Ca2Ag2Bi2Se3S3 (Pm)

Ca2Ag2Bi2Se3S3 was modelled from SrAgBiSe3 (P21/m) by making a 1 + 1 superlattice of Se and S (010) planes (on the ordered crystal's own axes), then replacing Sr by Ca.

How was it computed?
Structure relaxed by r2SCAN in the program VASP. Also run on that structure: the hybrid HSE06 (VASP). Relaxed separately: PBEsol (GPAW).

Computing times, on virtual CPUs of a shared Intel Xeon server
Method | k-points | One run
r2SCAN (VASP) | 6×3×3 | not given
r2SCAN (GPAW) | 6×3×3 | 16 min on 6 CPUs
PBEsol (GPAW) | 6×3×3 | 4.7 min on 2 CPUs
revTPSS (VASP) | 6×3×3 | not given
TASK (GPAW) | 6×3×3 | 7.8 min on 2 CPUs
HSE06 (VASP) | 3×2×2 | not given
One run is the wall time to compute the 12-atom cell from scratch, at fixed geometry with those k-points, plus any analysis of its bands, orbitals and charges, which differs between methods.

An atom moved by 2.2 Å as the cell relaxed, so its bonds may not be those that it was built with. The cell's proportions changed by 58% as it relaxed. Spin-orbit coupling is left out of the properties listed below, though the crystal holds Bi. The formation energy's elemental references include the S8 molecule.

Where are the atoms?
The crystal is monoclinic (Pm). Its primitive cell in POSCAR format:
Ca2Ag2Bi2Se3S3
1.0
0 0 -4.1393
1.76 -10.4817 0
-7.2448 0.3931 0
S Se Ca Ag Bi
3 3 2 2 2
Direct
0.25 0.8018 0.5399
0.25 0.4875 0.7693
0.25 0.1919 0.0118
0.75 0.1579 0.5012
0.75 0.4899 0.2667
0.75 0.8111 0.0361
0.25 0.6612 0.158
0.75 0.3306 0.8806
0.25 0.0218 0.7211
0.75 0.0523 0.042
0.25 0.3179 0.4027
0.75 0.6762 0.6705

What does the calculation predict?
Property | r2SCAN | HSE06 | PBEsol
Band gap (eV) | 1.58 | 1.94 | 1.15
Formation energy (eV/atom) | −0.977 | n/a | −0.844
Volume per atom (Å³) | 25.96 | n/a | 24.92
Harmonic-mean hole mass (m_e) | 0.65 | n/a | 0.69

In r2SCAN the gap is direct; the valence edge is mainly Se p and S p.

What is known of its stability?
At 0 K, the machine-learned potential MACE-MPA-0 finds no imaginary vibration in a supercell of 24 atoms.